Ca2TiMoO6 (I4/m)

Ca2TiMoO6 was modelled from Sr2TiMoO6 (I4/m; itself made from SrMoO3 by substitution) by replacing Sr by Ca.

Method
Structure relaxed by PBE in the program VASP. Also run on that structure: rSCAN (VASP). Relaxed separately: the machine-learned potential PET-OMat-S.

Computing times, on virtual CPUs of a shared server
Method | k-points | One run
PBE (VASP) | 7×7×7 | 3.8 min on 8 CPUs
rSCAN (VASP) | 7×7×7 | 9 min on 8 CPUs
PET-OMat-S | n/a | under 1 s on 1 CPU
One run is the wall time to compute the 10-atom cell from scratch, at fixed geometry with those k-points, plus any analysis of its bands, orbitals and charges, which differs between methods.

A machine-learned potential finds that this structure, once disturbed, distorts and gains at least 14 meV per atom. The density of states is a broadened average over interpolated bands, and can be 20% or more from the value at the Fermi level itself. In a related crystal, the spin moment per atom still moved on a denser k-mesh. PBE often misses the gap of magnetic compounds like this one. The spins were started parallel, and another order may lie lower.

Structure
data_Ca2TiMoO6
_symmetry_space_group_name_H-M 'I4/m'
_symmetry_Int_Tables_number 87
_cell_length_a 5.467
_cell_length_b 5.467
_cell_length_c 7.906
_cell_angle_alpha 90
_cell_angle_beta 90
_cell_angle_gamma 90
loop_
_atom_site_label
_atom_site_fract_x
_atom_site_fract_y
_atom_site_fract_z
O1 0.3068 0.1933 0
O2 0 0 0.2508
Ti1 0 0 0.5
Ca1 0 0.5 0.25
Mo1 0 0 0

Properties
Formation energy (eV/atom): PBE gives −2.750
Spin moment per atom (μB): PBE gives 0.03, rSCAN gives 0.20
Volume per atom (Å³): PBE gives 11.81, PET-OMat-S gives 12.01
Density of states at E_F (states/eV per atom): PBE gives 0.39, rSCAN gives 0.32

It has no band gap in PBE, and the states at the Fermi level are mainly Mo d.

Stability
At 0 K, PET-OMat-S finds it unstable, with imaginary vibration at the zone centre (down to 131i cm⁻¹).